Trigonal V2SnPtS8 from first principles

This crystal was modelled from Ti2SnPtS8 (P3m1; itself made from SnS2 by substitution) by replacing Ti by V.

Our DFT code relaxed the cell in r2SCAN+rVV10, with our DFT code's soft PAW datasets, plane waves to 500 eV, Gaussian smearing of 0.02 eV. That geometry also served for the hybrid r2SCAN0 (our DFT code). A copy was also relaxed with rVV10 (our DFT code).

Computing times, on virtual CPUs of a shared AMD EPYC server
Method | k-points | One run
r2SCAN+rVV10 (our DFT code) | 9×9×1 | 66 s on 2 CPUs
rVV10 (our DFT code) | 9×9×1 | 60 s on 1 CPU
r2SCAN (VASP) | 9×9×1 | not given
HLE17 (VASP) | 9×9×1 | not given
r2SCAN0 (our DFT code) | 5×5×1 | 2.5 min on 2 CPUs
HSE06 (VASP) | 5×5×1 | not given
PBEsol+DMFT (w2dynamics) | 12×12×2 | not given
One run is the wall time to compute the 12-atom cell from scratch, at fixed geometry with those k-points, plus any analysis of its bands, orbitals and charges, which differs between methods. DMFT's k-points and times are for primitive cells, which can have fewer atoms, and one run covers its bands and all the iterations of its loop.

A machine-learned potential finds that this structure, once disturbed, distorts and gains at least 12 meV per atom. Spin-orbit coupling is left out of the properties listed below, though the crystal holds Pt. The formation energy's elemental references include the S8 molecule. r2SCAN0 is a global hybrid on r2SCAN. r2SCAN0 typically makes a semiconductor's gap 0.7 eV too wide. Bulk V2SnPtS8 was computed with parallel spins. At its relaxed geometry under rVV10, the lower of two antiparallel starts ends within 15 meV per magnetic atom, so the true order is left open.

The crystal is trigonal (P3m1). Its primitive cell in POSCAR format:
V2SnPtS8
1.0
3.4635 0 0
-1.7318 2.9995 0
0 0 22.4764
S V Sn Pt
8 2 1 1
Direct
0.3333 0.6667 0.0612
0.6667 0.3333 0.1826
0.3333 0.6667 0.2961
0.6667 0.3333 0.4316
0.3333 0.6667 0.568
0.6667 0.3333 0.6996
0.3333 0.6667 0.8188
0.6667 0.3333 0.9422
0 0 0.0017
0 0 0.7591
0 0 0.4999
0 0 0.2391

Property | Method and value
Band gap (eV) | r2SCAN+rVV10 gives 0.00, rVV10 gives 0.00, r2SCAN0 gives 0.98
Formation energy (eV/atom) | r2SCAN+rVV10 gives −0.778, rVV10 gives −0.667
Spin moment per atom (μB) | r2SCAN+rVV10 gives 0.17, rVV10 gives 0.17, r2SCAN0 gives 0.17
Volume per atom (Å³) | r2SCAN+rVV10 gives 19.46, rVV10 gives 19.90

It has no band gap in r2SCAN+rVV10. Dynamical mean-field theory (PBEsol+DMFT in w2dynamics; U = 4.9 eV and J = 0.64 eV on V d; a static U of 3 eV on S p) describes the paramagnet at 600 K. Such results depend on U and J, and some true Mott insulators stay metals. The paramagnet is a Fermi liquid. It has a mass enhancement of 1.7 and unscreened d moments of up to 0.9 μB.

At 0 K, r2SCAN+rVV10 finds it unstable, with imaginary vibration at the zone centre (down to 133i cm⁻¹).